Mg2ZrRh4Ge (P4/mmm)

The starting structure is a calculated one from the Open Quantum Materials Database.

How was it computed?
r2SCAN: meta-GGA DFT (our DFT code), gave the structure
HSE06: hybrid DFT (our DFT code), relaxed for itself

Computing times, on virtual CPUs of a shared AMD EPYC server
Method | k-points | One run
r2SCAN (our DFT code) | 9×9×6 | 60 s on 1 CPU
OFR2 (VASP) | 9×9×6 | not given
r2SCAN+SOC (our DFT code) | 9×9×6 | 76 s on 2 CPUs
HSE06 (our DFT code) | 7×7×5 | 52 s on 4 CPUs
One run is the wall time to compute the 8-atom cell from scratch, at fixed geometry with those k-points, plus any analysis of its bands, orbitals and charges, which differs between methods.

The resistivity is only the part that phonons cause in a perfect, ordered crystal, by the Boltzmann equation with harmonic phonons and no thermal expansion. In tests, half of 74 compounds measured 1.1 to 2 times r2SCAN's value, or 1.2 to 2.1 times PBEsol's, in part from their defects. A quarter measured more, carbides often several times as much, and a few about a third less than was computed. The mean over directions is the inverse of the mean conductivity, and is near a polycrystal's value. HSE06 tends to make a metal's bands too wide and its moments too large, so a GGA is often nearer to measurement.

Where are the atoms?
The crystal is tetragonal (P4/mmm). Its primitive cell in JSON:
{"lattice_angstrom": [[4.3208, 0.0, 0.0], [0.0, 4.3208, 0.0], [0.0, 0.0, 6.414]], "species": ["Mg", "Mg", "Ge", "Zr", "Rh", "Rh", "Rh", "Rh"], "fractional": [[0.0, 0.0, 0.0], [0.5, 0.5, 0.5], [0.5, 0.5, 0.0], [0.0, 0.0, 0.5], [0.0, 0.5, 0.2356], [0.0, 0.5, 0.7644], [0.5, 0.0, 0.2356], [0.5, 0.0, 0.7644]]}

What is known of its stability?
At 0 K, r2SCAN finds no imaginary vibration in a supercell of 144 atoms.

What does the calculation predict?
Formation energy (eV/atom): r2SCAN gives −0.757, HSE06 gives −0.937
Volume per atom (Å³): r2SCAN gives 14.97, HSE06 gives 14.81
Resistivity from phonons at 300 K (mean over directions), in μΩ cm: r2SCAN gives 14.8
Bulk modulus (GPa): HSE06 gives 175

It has no band gap in r2SCAN. It has none in HSE06 either. Local-orbital optB88-vdW in the program CP2K has no result, as it failed a test of convergence.